Relaxed structures: GaN

In GaN, a fraction x of the Ga atoms was replaced by B. Every composition used one cell of 8 atoms with 4 of these sites, and the atoms and the lattice relaxed.

GaN (F-43m), relaxed in HSE06 (VASP):
{"group": "F-43m", "cell": {"a": 4.498}, "sites": [["Ga", "4a", 0, 0, 0], ["N", "4d", 0.25, 0.25, 0.75]]}

GaN (F-43m), relaxed in PBEsol+D3 (GPAW):
{"group": "F-43m", "cell": {"a": 4.54}, "sites": [["Ga", "4a", 0, 0, 0], ["N", "4d", 0.25, 0.25, 0.75]]}

Ga3BN4 (P-43m), relaxed in HSE06 (VASP):
{"group": "P-43m", "cell": {"a": 4.274}, "sites": [["B", "1a", 0, 0, 0], ["Ga", "3c", 0, 0.5, 0.5], ["N", "4e", 0.2212, 0.2212, 0.7788]]}

Ga3BN4 (P-43m), relaxed in PBEsol (Quantum ESPRESSO):
{"group": "P-43m", "cell": {"a": 4.276}, "sites": [["B", "1a", 0, 0, 0], ["Ga", "3c", 0, 0.5, 0.5], ["N", "4e", 0.2203, 0.2203, 0.7797]]}

Ga3BN4 (P-43m), relaxed in PBEsol+D3 (GPAW):
{"group": "P-43m", "cell": {"a": 4.306}, "sites": [["B", "1a", 0, 0, 0], ["Ga", "3c", 0, 0.5, 0.5], ["N", "4e", 0.2179, 0.2179, 0.7821]]}

GaBN2 (P-4m2), relaxed in HSE06 (VASP):
{"group": "P-4m2", "cell": {"a": 2.814, "c": 4.208}, "sites": [["B", "1a", 0, 0, 0], ["Ga", "1c", 0.5, 0.5, 0.5], ["N", "2g", 0, 0.5, 0.1999]]}

GaBN2 (P-4m2), relaxed in PBEsol (Quantum ESPRESSO):
{"group": "P-4m2", "cell": {"a": 2.815, "c": 4.224}, "sites": [["B", "1a", 0, 0, 0], ["Ga", "1c", 0.5, 0.5, 0.5], ["N", "2g", 0, 0.5, 0.1985]]}

GaBN2 (P-4m2), relaxed in PBEsol+D3 (GPAW):
{"group": "P-4m2", "cell": {"a": 2.822, "c": 4.269}, "sites": [["B", "1a", 0, 0, 0], ["Ga", "1c", 0.5, 0.5, 0.5], ["N", "2g", 0, 0.5, 0.1935]]}

GaB3N4 (P-43m), relaxed in PBEsol (Quantum ESPRESSO):
{"group": "P-43m", "cell": {"a": 3.85}, "sites": [["B", "3d", 0, 0, 0.5], ["Ga", "1b", 0.5, 0.5, 0.5], ["N", "4e", 0.2272, 0.2272, 0.2272]]}

GaB3N4 (P-43m), relaxed in PBEsol+D3 (GPAW):
{"group": "P-43m", "cell": {"a": 3.863}, "sites": [["B", "3d", 0, 0, 0.5], ["Ga", "1b", 0.5, 0.5, 0.5], ["N", "4e", 0.2244, 0.2244, 0.2244]]}

BN (F-43m), relaxed in HSE06 (VASP):
{"group": "F-43m", "cell": {"a": 3.598}, "sites": [["B", "4a", 0, 0, 0], ["N", "4d", 0.25, 0.25, 0.75]]}

BN (F-43m), relaxed in PBEsol+D3 (GPAW):
{"group": "F-43m", "cell": {"a": 3.597}, "sites": [["B", "4a", 0, 0, 0], ["N", "4d", 0.25, 0.25, 0.75]]}
